Relaxed structures: MoCuAl4

In MoCuAl4, one Cu atom in 4 was replaced by Mn, Fe or Co. All runs used one cell of 24 atoms, in which the atoms and the lattice relaxed.

MoCuAl4 (P4/mmm), relaxed in vdW-DF3-opt2 (Quantum ESPRESSO):
{"group": "P4/mmm", "cell": {"a": 3.953, "c": 6.543}, "sites": [["Al", "4i", 0, 0.5, 0.2331], ["Cu", "1c", 0.5, 0.5, 0], ["Mo", "1b", 0, 0, 0.5]]}

MoCuAl4 (P4/mmm), relaxed in LDA (Quantum ESPRESSO):
{"group": "P4/mmm", "cell": {"a": 3.903, "c": 6.462}, "sites": [["Al", "4i", 0, 0.5, 0.2322], ["Cu", "1c", 0.5, 0.5, 0], ["Mo", "1b", 0, 0, 0.5]]}

MoCuAl4 (P4/mmm), relaxed in r2SCAN+rVV10 (our DFT code):
{"group": "P4/mmm", "cell": {"a": 3.94, "c": 6.536}, "sites": [["Al", "4i", 0, 0.5, 0.231], ["Cu", "1c", 0.5, 0.5, 0], ["Mo", "1b", 0, 0, 0.5]]}

MoCuAl4 (P4/mmm), relaxed in HISS (our DFT code):
{"group": "P4/mmm", "cell": {"a": 3.948, "c": 6.52}, "sites": [["Al", "4i", 0, 0.5, 0.2358], ["Cu", "1c", 0.5, 0.5, 0], ["Mo", "1b", 0, 0, 0.5]]}

Mn substituting for Cu in MoCuAl4 (P4/mmm), 1 in 4, spin-polarized, relaxed in r2SCAN (our DFT code):
{"group": "I4/mmm", "cell": {"a": 7.979, "c": 13.027}, "sites": [["Al", "16n", 0, 0.2487, 0.3841], ["Al", "16n", 0, 0.2567, 0.1165], ["Cu", "2b", 0, 0, 0.5], ["Cu", "4c", 0, 0.5, 0], ["Mn", "2a", 0, 0, 0], ["Mo", "8f", 0.25, 0.25, 0.25]]}

Mn substituting for Cu in MoCuAl4 (P4/mmm), 1 in 4, spin-polarized, relaxed in PBEsol (our DFT code):
{"group": "I4/mmm", "cell": {"a": 7.947, "c": 12.908}, "sites": [["Al", "16n", 0, 0.2494, 0.1168], ["Al", "16n", 0, 0.2509, 0.3845], ["Cu", "2a", 0, 0, 0], ["Cu", "4c", 0, 0.5, 0], ["Mn", "2b", 0, 0, 0.5], ["Mo", "8f", 0.25, 0.25, 0.25]]}

Mn substituting for Cu in MoCuAl4 (P4/mmm), 1 in 4, spin-polarized, relaxed in r2SCAN+rVV10 (our DFT code):
{"group": "I4/mmm", "cell": {"a": 7.961, "c": 13.01}, "sites": [["Al", "16n", 0, 0.2487, 0.1158], ["Al", "16n", 0, 0.2566, 0.3835], ["Cu", "2a", 0, 0, 0], ["Cu", "4c", 0, 0.5, 0], ["Mn", "2b", 0, 0, 0.5], ["Mo", "8f", 0.25, 0.25, 0.25]]}

Mn substituting for Cu in MoCuAl4 (P4/mmm), 1 in 4, spin-polarized, relaxed in HSE06 (our DFT code) (doubtful):
{"group": "I4/mmm", "cell": {"a": 7.916, "c": 13.383}, "sites": [["Al", "16n", 0, 0.2472, 0.1181], ["Al", "16n", 0, 0.263, 0.3778], ["Cu", "2a", 0, 0, 0], ["Cu", "4c", 0, 0.5, 0], ["Mn", "2b", 0, 0, 0.5], ["Mo", "8f", 0.25, 0.25, 0.25]]}

Fe substituting for Cu in MoCuAl4 (P4/mmm), 1 in 4, spin-polarized, relaxed in r2SCAN (our DFT code):
{"group": "I4/mmm", "cell": {"a": 7.935, "c": 13.031}, "sites": [["Al", "16n", 0, 0.2497, 0.3857], ["Al", "16n", 0, 0.2498, 0.1155], ["Cu", "2a", 0, 0, 0], ["Cu", "4c", 0, 0.5, 0], ["Fe", "2b", 0, 0, 0.5], ["Mo", "8f", 0.25, 0.25, 0.25]]}

Fe substituting for Cu in MoCuAl4 (P4/mmm), 1 in 4, spin-polarized, relaxed in PBEsol (our DFT code):
{"group": "I4/mmm", "cell": {"a": 7.915, "c": 12.861}, "sites": [["Al", "16n", 0, 0.2435, 0.3872], ["Al", "16n", 0, 0.2508, 0.1171], ["Cu", "2a", 0, 0, 0], ["Cu", "4c", 0, 0.5, 0], ["Fe", "2b", 0, 0, 0.5], ["Mo", "8f", 0.25, 0.25, 0.25]]}

Fe substituting for Cu in MoCuAl4 (P4/mmm), 1 in 4, spin-polarized, relaxed in r2SCAN+rVV10 (our DFT code):
{"group": "I4/mmm", "cell": {"a": 7.917, "c": 13.014}, "sites": [["Al", "16n", 0, 0.2497, 0.3857], ["Al", "16n", 0, 0.2498, 0.1154], ["Cu", "2a", 0, 0, 0], ["Cu", "4c", 0, 0.5, 0], ["Fe", "2b", 0, 0, 0.5], ["Mo", "8f", 0.25, 0.25, 0.25]]}

Fe substituting for Cu in MoCuAl4 (P4/mmm), 1 in 4, spin-polarized, relaxed in HSE06 (our DFT code):
{"group": "I4/mmm", "cell": {"a": 7.907, "c": 13.184}, "sites": [["Al", "16n", 0, 0.25, 0.1171], ["Al", "16n", 0, 0.2507, 0.3838], ["Cu", "2a", 0, 0, 0], ["Cu", "4c", 0, 0.5, 0], ["Fe", "2b", 0, 0, 0.5], ["Mo", "8f", 0.25, 0.25, 0.25]]}

Fe substituting for Cu in MoCuAl4 (P4/mmm), 1 in 4, spin-polarized, relaxed in HISS (our DFT code) (doubtful):
{"group": "I4/mmm", "cell": {"a": 7.605, "c": 14.311}, "sites": [["Al", "16n", 0, 0.2487, 0.3821], ["Al", "16n", 0, 0.2525, 0.1206], ["Cu", "2b", 0, 0, 0.5], ["Cu", "4c", 0, 0.5, 0], ["Fe", "2a", 0, 0, 0], ["Mo", "8f", 0.25, 0.25, 0.25]]}

Co substituting for Cu in MoCuAl4 (P4/mmm), 1 in 4, relaxed in r2SCAN (our DFT code):
{"group": "I4/mmm", "cell": {"a": 7.916, "c": 12.933}, "sites": [["Al", "16n", 0, 0.2432, 0.112], ["Al", "16n", 0, 0.2508, 0.3841], ["Co", "2a", 0, 0, 0], ["Cu", "2b", 0, 0, 0.5], ["Cu", "4c", 0, 0.5, 0], ["Mo", "8f", 0.25, 0.25, 0.25]]}

Co substituting for Cu in MoCuAl4 (P4/mmm), 1 in 4, relaxed in PBEsol (our DFT code):
{"group": "I4/mmm", "cell": {"a": 7.898, "c": 12.881}, "sites": [["Al", "16n", 0, 0.2434, 0.3873], ["Al", "16n", 0, 0.2509, 0.1166], ["Co", "2b", 0, 0, 0.5], ["Cu", "2a", 0, 0, 0], ["Cu", "4c", 0, 0.5, 0], ["Mo", "8f", 0.25, 0.25, 0.25]]}

Co substituting for Cu in MoCuAl4 (P4/mmm), 1 in 4, relaxed in vdW-DF3-opt2 (Quantum ESPRESSO):
{"group": "I4/mmm", "cell": {"a": 7.925, "c": 12.922}, "sites": [["Al", "16n", 0, 0.2433, 0.3872], ["Al", "16n", 0, 0.251, 0.1168], ["Co", "2b", 0, 0, 0.5], ["Cu", "2a", 0, 0, 0], ["Cu", "4c", 0, 0.5, 0], ["Mo", "8f", 0.25, 0.25, 0.25]]}

Co substituting for Cu in MoCuAl4 (P4/mmm), 1 in 4, relaxed in LDA (Quantum ESPRESSO):
{"group": "I4/mmm", "cell": {"a": 7.826, "c": 12.76}, "sites": [["Al", "16n", 0, 0.2436, 0.3875], ["Al", "16n", 0, 0.2509, 0.1163], ["Co", "2b", 0, 0, 0.5], ["Cu", "2a", 0, 0, 0], ["Cu", "4c", 0, 0.5, 0], ["Mo", "8f", 0.25, 0.25, 0.25]]}

Co substituting for Cu in MoCuAl4 (P4/mmm), 1 in 4, relaxed in r2SCAN+rVV10 (our DFT code):
{"group": "I4/mmm", "cell": {"a": 7.899, "c": 12.915}, "sites": [["Al", "16n", 0, 0.2433, 0.3881], ["Al", "16n", 0, 0.2508, 0.1158], ["Co", "2b", 0, 0, 0.5], ["Cu", "2a", 0, 0, 0], ["Cu", "4c", 0, 0.5, 0], ["Mo", "8f", 0.25, 0.25, 0.25]]}

Co substituting for Cu in MoCuAl4 (P4/mmm), 1 in 4, relaxed in HSE06 (our DFT code):
{"group": "I4/mmm", "cell": {"a": 7.93, "c": 12.879}, "sites": [["Al", "16n", 0, 0.241, 0.387], ["Al", "16n", 0, 0.2515, 0.1181], ["Co", "2b", 0, 0, 0.5], ["Cu", "2a", 0, 0, 0], ["Cu", "4c", 0, 0.5, 0], ["Mo", "8f", 0.25, 0.25, 0.25]]}

Co substituting for Cu in MoCuAl4 (P4/mmm), 1 in 4, relaxed in HISS (our DFT code):
{"group": "I4/mmm", "cell": {"a": 7.915, "c": 12.832}, "sites": [["Al", "16n", 0, 0.2403, 0.1128], ["Al", "16n", 0, 0.2516, 0.3818], ["Co", "2a", 0, 0, 0], ["Cu", "2b", 0, 0, 0.5], ["Cu", "4c", 0, 0.5, 0], ["Mo", "8f", 0.25, 0.25, 0.25]]}
